Computed properties of K3O4Cl (I4/mmm)

This crystal was built from Rb3O4F (C2/m) by replacing Rb by K, then replacing F by Cl.

Structure relaxed by r2SCAN in a DFT program. Relaxed separately: the hybrid HSE06, PBEsol and the machine-learned potential SevenNet-0.

Computing times, on virtual CPUs of a shared AMD EPYC server
Method | k-points | One run
r2SCAN | 9×9×9 | 57 s on 1 CPU
PBEsol | 9×9×9 | 33 s on 1 CPU
r2SCAN (second run) | 9×9×9 | 36 s on 1 CPU
HSE06 | 7×7×7 | 87 s on 6 CPUs
HSEsol | 7×7×7 | 88 s on 6 CPUs
SevenNet-0 | n/a | under 1 s on 1 CPU
One run is the wall time to compute the 8-atom cell from scratch, at fixed geometry with those k-points, plus any analysis of its bands, orbitals and charges, which differs between methods.

A machine-learned potential finds that this structure, once disturbed, distorts and gains at least 19 meV per atom. HSE06 tends to make a metal's bands too wide and its moments too large, so a GGA is often nearer to measurement. The density of states is a broadened average over interpolated bands, and can be 20% or more from the value at the Fermi level itself.

Tetragonal, I4/mmm (No. 139), with a = 4.120 Å, c = 19.528 Å
O 4e (0, 0, 0.1368), 4e (0, 0, 0.2050)
Cl 2b (0, 0, 1/2)
K 2a (0, 0, 0), 4e (0, 0, 0.3357)

At 0 K, r2SCAN finds no imaginary vibration at the zone centre, though the hybrid HSEsol in a DFT program finds almost no stiffness against one strain.

Property | r2SCAN | HSE06 | PBEsol | SevenNet-0
Formation energy (eV/atom) | −1.128 | −0.852 | −1.087 | −1.165
Volume per atom (Å³) | 20.72 | 21.33 | 20.43 | 21.81
Bulk modulus (GPa) | n/a | n/a | 22 | n/a
Density of states at E_F (states/eV per atom) | 1.51 | 1.15 | 1.45 | n/a
Shear modulus (GPa) | n/a | n/a | 9 | n/a
Debye temperature from elasticity (K) | n/a | n/a | 249 | n/a
Highest phonon at Γ (cm⁻¹) | 1221 | n/a | 1206 | 1193

It has no band gap in r2SCAN, and the states at the Fermi level are mainly O p. It has none in HSE06 or HSEsol either.